Tetragonal ZrPbTe from first principles

This crystal was modelled from ZrGeTe (P4/nmm) by replacing Ge by Pb.

VASP relaxed the cell in PBEsol, with PBE PAW potentials (Zr_sv, Te, Pb_d), a 500 eV cutoff, Gaussian smearing of 0.1 eV. A copy was also relaxed with the machine-learned potential PET-OMAD-S and MS0 (VASP).

Computing times, on virtual CPUs of a shared Intel Xeon server
Method | k-points | One run
PBEsol (VASP) | 11×11×5 | not given
r2SCAN (GPAW) | 11×11×5 | 3.6 min on 4 CPUs
MS0 (VASP) | 11×11×5 | not given
N12-SX (VASP) | 6×6×3 | not given
HSE06 (VASP) | 6×6×3 | not given
PET-OMAD-S | n/a | under 1 s on 1 CPU
One run is the wall time to compute the 6-atom cell from scratch, at fixed geometry with those k-points, plus any analysis of its bands, orbitals and charges, which differs between methods.

The thermal expansion is from quasi-harmonic theory to first order, for the perfect crystal. Against 85 measured crystals, PBEsol's mean coefficient was typically 8% off in insulators and 12% in metals, mostly too low, and one time in ten a quarter off or more. The phonons were computed in supercells, with k-meshes of their own and a smearing of 0.3 eV. The learned potential's expansion is only a rough guide: typically 10% off PBEsol's, and at times a third or more. A metal's electrons add a small part, which the learned potential leaves out. Against 17 measured crystals, PBEsol was typically 15% off along one axis, and one time in ten a third off or more. The c axis is each cell's own axis of highest symmetry. MS0 is the first meta-GGA “made simple”.

Formation energy (eV/atom): PBEsol gives −0.530, MS0 gives −0.596
Volume per atom (Å³): PBEsol gives 24.98, PET-OMAD-S gives 25.00, MS0 gives 25.34
Mean linear thermal expansion coefficient at 300 K (10⁻⁶/K): PBEsol gives 11.6, PET-OMAD-S gives 12.0
Thermal expansion coefficient across the c axis at 300 K (10⁻⁶/K): PBEsol gives 12.8, PET-OMAD-S gives 12.5

It has no band gap in PBEsol, and the states at the Fermi level are mainly Zr d.

At 0 K, PBEsol finds no imaginary vibration at the zone centre.

{"space_group": "P4/nmm (No. 129, origin choice 1)", "abc_angstrom": [4.148, 4.148, 8.711], "angles": [90, 90, 90], "sites": [["Pb", "2a", 0, 0, 0], ["Zr", "2c", 0.5, 0, 0.2713], ["Te", "2c", 0, 0.5, 0.381]]}